Relaxed structures: IrSbS

Films of IrSbS with (100) faces were cut to different thicknesses. Each has the bulk's composition, and bare surfaces. The in-plane lattice was held at the bulk's, and all atoms relaxed.

IrSbS (Pca21), relaxed in HSE06:
{"group": "Pca2_1", "cell": {"a": 6.042, "b": 6.032, "c": 6.041}, "sites": [["Ir", "4a", 0.0108, 0.2332, 0.5003], ["S", "4a", 0.1173, 0.1271, 0.8795], ["Sb", "4a", 0.1197, 0.6347, 0.6164]]}

IrSbS (Pca21), relaxed in r2SCAN+D3(BJ):
{"group": "Pca2_1", "cell": {"a": 6.05, "b": 6.039, "c": 6.049}, "sites": [["Ir", "4a", 0.01, 0.234, 0.5002], ["S", "4a", 0.118, 0.1265, 0.8793], ["Sb", "4a", 0.1197, 0.6344, 0.6167]]}

The (100) surface of IrSbS (Pca21), 6.0 Å film, relaxed in HSE06:
12
Lattice="6.0318 0 0 0 6.041 0 0 0 17.4786" pbc="T T F"
Sb 2.269 5.298 6.479
S 5.316 3.825 6.666
Ir 4.62 5.97 7.329
Ir 1.342 3.081 7.468
Sb 3.774 2.29 7.842
S 0.775 0.725 7.895
S 0.775 3.746 9.583
Sb 3.774 5.311 9.636
Ir 1.342 0.06 10.01
Ir 4.62 2.95 10.15
S 5.316 0.804 10.812
Sb 2.269 2.278 11

The (100) surface of IrSbS (Pca21), 6.0 Å film, relaxed in PBEsol:
12
Lattice="6.0216 0 0 0 6.0291 0 0 0 17.4786" pbc="T T F"
Sb 2.275 5.257 6.49
S 5.328 3.84 6.668
Ir 4.624 5.95 7.327
Ir 1.331 3.071 7.502
Sb 3.759 2.275 7.827
S 0.748 0.755 7.86
S 0.748 3.77 9.618
Sb 3.759 5.289 9.652
Ir 1.331 0.057 9.977
Ir 4.624 2.935 10.152
S 5.328 0.825 10.811
Sb 2.275 2.242 10.988

The (100) surface of IrSbS (Pca21), 6.0 Å film, relaxed in r2SCAN:
12
Lattice="6.0664 0 0 0 6.0787 0 0 0 17.4786" pbc="T T F"
Sb 2.287 5.321 6.458
S 5.356 3.858 6.656
Ir 4.638 6 7.331
Ir 1.355 3.108 7.467
Sb 3.791 2.298 7.822
S 0.772 0.736 7.879
S 0.772 3.775 9.6
Sb 3.791 5.338 9.657
Ir 1.355 0.069 10.012
Ir 4.638 2.96 10.148
S 5.356 0.819 10.823
Sb 2.287 2.281 11.021

The (100) surface of IrSbS (Pca21), 9.0 Å film, relaxed in HSE06:
18
Lattice="6.0318 0 0 0 6.041 0 0 0 20.4942" pbc="T T F"
Sb 2.315 5.298 6.459
S 5.36 3.835 6.653
Ir 4.657 5.986 7.322
Ir 1.385 3.094 7.467
S 0.797 0.73 7.875
Sb 3.847 2.318 7.898
S 0.788 3.743 9.55
Sb 3.769 5.289 9.538
Ir 1.389 6.021 10.187
Ir 4.643 3.001 10.307
S 5.244 0.723 10.945
Sb 2.263 2.269 10.956
S 5.235 3.751 12.619
Sb 2.185 5.338 12.596
Ir 4.647 0.074 13.027
Ir 1.375 2.965 13.172
S 0.672 0.815 13.842
Sb 3.717 2.278 14.035

The (100) surface of IrSbS (Pca21), 9.0 Å film, relaxed in PBEsol:
18
Lattice="6.0216 0 0 0 6.0291 0 0 0 20.4942" pbc="T T F"
Sb 2.349 5.256 6.475
S 5.396 3.852 6.647
Ir 4.689 5.969 7.314
Ir 1.395 3.085 7.502
S 0.805 0.746 7.862
Sb 3.851 2.304 7.885
Sb 3.757 5.271 9.532
S 0.766 3.755 9.566
Ir 1.363 6.005 10.181
Ir 4.658 2.991 10.313
S 5.255 0.74 10.928
Sb 2.265 2.257 10.963
S 5.217 3.761 12.632
Sb 2.171 5.318 12.61
Ir 4.627 0.071 12.992
Ir 1.332 2.954 13.181
S 0.626 0.837 13.848
Sb 3.673 2.241 14.019

The (100) surface of IrSbS (Pca21), 9.0 Å film, relaxed in r2SCAN:
18
Lattice="6.0664 0 0 0 6.0787 0 0 0 20.4942" pbc="T T F"
Sb 2.33 5.322 6.438
S 5.392 3.869 6.631
Ir 4.672 6.02 7.309
Ir 1.391 3.126 7.455
S 0.787 0.739 7.843
Sb 3.854 2.327 7.869
S 0.783 3.768 9.545
Sb 3.791 5.318 9.538
Ir 1.404 6.054 10.202
Ir 4.662 3.014 10.292
S 5.283 0.728 10.949
Sb 2.275 2.278 10.957
Sb 2.212 5.366 12.626
S 5.279 3.778 12.651
Ir 4.675 0.087 13.039
Ir 1.395 2.981 13.186
S 0.674 0.83 13.864
Sb 3.736 2.282 14.056

The (100) surface of IrSbS (Pca21), 12.1 Å film, relaxed in HSE06:
24
Lattice="6.0318 0 0 0 6.041 0 0 0 23.5099" pbc="T T F"
Sb 2.292 5.302 6.447
S 5.334 3.824 6.65
Ir 4.634 5.98 7.311
Ir 1.363 3.09 7.45
S 0.785 0.724 7.888
Sb 3.818 2.312 7.9
S 0.76 3.746 9.525
Sb 3.776 5.314 9.546
Ir 1.385 6.04 10.171
Ir 4.612 3.007 10.303
S 5.242 0.729 10.943
Sb 2.19 2.31 10.967
Sb 2.19 5.33 12.543
S 5.242 3.75 12.567
Ir 4.612 6.027 13.207
Ir 1.385 3.019 13.339
S 0.76 0.725 13.985
Sb 3.776 2.293 13.964
S 0.785 3.745 15.622
Sb 3.818 5.332 15.61
Ir 1.363 0.07 16.06
Ir 4.634 2.96 16.199
S 5.334 0.804 16.86
Sb 2.292 2.281 17.063

The (100) surface of IrSbS (Pca21), 12.1 Å film, relaxed in PBEsol:
24
Lattice="6.0216 0 0 0 6.0291 0 0 0 23.5099" pbc="T T F"
Sb 2.312 5.26 6.456
S 5.349 3.835 6.655
Ir 4.647 5.961 7.308
Ir 1.359 3.082 7.47
S 0.777 0.74 7.877
Sb 3.807 2.297 7.9
S 0.736 3.756 9.53
Sb 3.755 5.294 9.545
Ir 1.359 6.028 10.155
Ir 4.613 2.998 10.319
S 5.236 0.739 10.949
Sb 2.178 2.304 10.979
Sb 2.178 5.319 12.531
S 5.236 3.754 12.561
Ir 4.613 6.012 13.191
Ir 1.359 3.014 13.355
S 0.736 0.741 13.979
Sb 3.755 2.28 13.965
S 0.777 3.755 15.633
Sb 3.807 5.311 15.61
Ir 1.359 0.067 16.04
Ir 4.647 2.947 16.201
S 5.349 0.821 16.855
Sb 2.312 2.246 17.054

The (100) surface of IrSbS (Pca21), 12.1 Å film, relaxed in r2SCAN:
24
Lattice="6.0664 0 0 0 6.0787 0 0 0 23.5099" pbc="T T F"
Sb 2.31 5.326 6.412
S 5.369 3.856 6.62
Ir 4.65 6.012 7.289
Ir 1.373 3.121 7.423
S 0.78 0.732 7.852
Sb 3.831 2.321 7.865
S 0.763 3.77 9.507
Sb 3.801 5.344 9.538
Ir 1.405 0.001 10.168
Ir 4.632 3.023 10.282
S 5.281 0.734 10.942
Sb 2.205 2.324 10.963
Sb 2.205 5.363 12.547
S 5.281 3.773 12.568
Ir 4.632 6.063 13.228
Ir 1.405 3.04 13.342
S 0.763 0.731 14.003
Sb 3.801 2.304 13.972
Sb 3.831 5.361 15.645
S 0.78 3.771 15.658
Ir 1.373 0.082 16.087
Ir 4.65 2.973 16.22
S 5.369 0.817 16.89
Sb 2.31 2.287 17.098

The (100) surface of IrSbS (Pca21), 12.1 Å film, relaxed in r2SCAN+D3(BJ):
24
Lattice="6.0387 0 0 0 6.049 0 0 0 23.5099" pbc="T T F"
Sb 2.294 5.307 6.416
S 5.341 3.831 6.621
Ir 4.63 5.984 7.297
Ir 1.365 3.1 7.433
S 0.777 0.728 7.87
Sb 3.813 2.311 7.881
S 0.76 3.752 9.513
Sb 3.785 5.32 9.543
Ir 1.396 0 10.171
Ir 4.616 3.009 10.291
S 5.258 0.731 10.947
Sb 2.196 2.313 10.968
Sb 2.196 5.337 12.542
S 5.258 3.756 12.563
Ir 4.616 6.034 13.219
Ir 1.396 3.024 13.339
S 0.76 0.727 13.996
Sb 3.785 2.295 13.967
S 0.777 3.753 15.64
Sb 3.813 5.336 15.629
Ir 1.365 0.076 16.077
Ir 4.63 2.96 16.213
S 5.341 0.807 16.889
Sb 2.294 2.282 17.094
